V2W2B3C (Cm)

This crystal was modelled from VB (Cmcm) by making a 1 + 1 superlattice of V and Ti (001) planes, then replacing Ti by W, then replacing 25% of the B by C in an ordered pattern.

How was it computed?
Structure relaxed by r2SCAN in the program VASP. Also run on that structure: RPA@r2SCAN (VASP). Relaxed separately: PBEsol (Quantum ESPRESSO) and the machine-learned potential PET-OMAD-S.

Computing times, on virtual CPUs of a shared Intel Xeon server
Method | k-points | One run
r2SCAN (VASP) | 9×9×10 | not given
r2SCAN (GPAW) | 9×9×10 | 3.6 min on 8 CPUs
PBEsol (Quantum ESPRESSO) | 9×9×10 | not given
rMS-RPBEl (VASP) | 9×9×10 | not given
SCAN (VASP) | 9×9×10 | not given
RPA@r2SCAN (VASP) | n/a | not given
PET-OMAD-S | n/a | under 1 s on 1 CPU
One run is the wall time to compute the 8-atom cell from scratch, at fixed geometry with those k-points, plus any analysis of its bands, orbitals and charges, which differs between methods. The RPA's time for a cell covers about twenty starts of its program, on the primitive cell and several k-meshes, which count as one run.

The formation energy's elemental references include diamond-cubic C. The RPA's numerical error is about 5 meV per atom in a crystal with a clear gap and 15 in one without, or at times three times that, so it doesn't resolve smaller differences. The density of states is a broadened average over interpolated bands, and can be 20% or more from the value at the Fermi level itself. The k-mesh alone changes the proportions of a cell here by 38.8%, so axial ratios and single lattice constants are uncertain by about that much.

Where are the atoms?
The crystal is monoclinic, Cm (No. 8), with a = 6.231 Å, b = 5.995 Å, c = 4.367 Å, β = 110.9°. Its sites are C 2a (0.592, 0, 0.872); B 2a (0.094, 0, 0.870), 4b (0.154, 0.253, 0.115); W 2a (0.449, 0, 0.300), 2a (0.949, 0, 0.295); V 4b (0.304, 0.250, 0.716).

What does the calculation predict?
Property | r2SCAN | PBEsol | RPA@r2SCAN | PET-OMAD-S
Formation energy (eV/atom) | −0.434 | −0.475 | −0.399 | −0.499
Volume per atom (Å³) | 9.52 | 9.39 | n/a | 9.40
Bulk modulus (GPa) | n/a | n/a | n/a | 309
Density of states within 0.4 eV of E_F (states/eV per atom) | 0.45 | 0.46 | n/a | n/a

It has no band gap in r2SCAN, and the states at the Fermi level are mainly V d and W d.

What is known of its stability?
At 0 K, PET-OMAD-S finds no imaginary vibration in a supercell of 64 atoms.